Relaxed structures: Sn3PtS6Se2

In Sn3PtS6Se2, every Sn atom was replaced by Zr, Hf or W. Each began in the structure of Sn3PtS6Se2, and the atoms and the lattice relaxed within its symmetry.

Sn3PtS6Se2 (C2/m), relaxed in rev-vdW-DF2 (VASP):
{"group": "C2/m", "cell": {"a": 23.646, "b": 3.705, "c": 6.402, "beta": 105.64}, "sites": [["Pt", "2a", 0, 0, 0], ["S", "4i", 0.0559, 0.5, 0.2], ["S", "4i", 0.0604, 0, 0.7501], ["S", "4i", 0.185, 0.5, 0.019], ["Se", "4i", 0.1775, 0, 0.5105], ["Sn", "2d", 0, 0.5, 0.5], ["Sn", "4i", 0.2499, 0, 0.2455]]}

Zr3PtS6Se2 (C2/m), unstable to distortion according to a learned potential, relaxed in rev-vdW-DF2 (VASP):
{"group": "C2/m", "cell": {"a": 23.8, "b": 3.664, "c": 6.216, "beta": 104.29}, "sites": [["Pt", "2a", 0, 0, 0], ["S", "4i", 0.0585, 0.5, 0.9138], ["S", "4i", 0.0622, 0, 0.3797], ["S", "4i", 0.1869, 0.5, 0.3516], ["Se", "4i", 0.1774, 0, 0.8495], ["Zr", "2d", 0, 0.5, 0.5], ["Zr", "4i", 0.2498, 0.5, 0.7446]]}

Hf3PtS6Se2 (C2/m), relaxed in rev-vdW-DF2 (VASP):
{"group": "C2/m", "cell": {"a": 23.886, "b": 3.636, "c": 6.179, "beta": 104.19}, "sites": [["Hf", "2d", 0, 0.5, 0.5], ["Hf", "4i", 0.25, 0.5, 0.7448], ["Pt", "2a", 0, 0, 0], ["S", "4i", 0.0582, 0.5, 0.9103], ["S", "4i", 0.0616, 0, 0.3815], ["S", "4i", 0.1877, 0.5, 0.353], ["Se", "4i", 0.1786, 0, 0.85]]}

W3PtS6Se2 (C2/m), unstable to distortion according to a learned potential, relaxed in rev-vdW-DF2 (VASP):
{"group": "C2/m", "cell": {"a": 23.86, "b": 3.327, "c": 6.031, "beta": 104.51}, "sites": [["Pt", "2a", 0, 0, 0], ["S", "4i", 0.0597, 0.5, 0.2366], ["S", "4i", 0.0608, 0, 0.7346], ["S", "4i", 0.1766, 0.5, 0.0124], ["Se", "4i", 0.1895, 0, 0.5182], ["W", "2d", 0, 0.5, 0.5], ["W", "4i", 0.2465, 0, 0.1832]]}
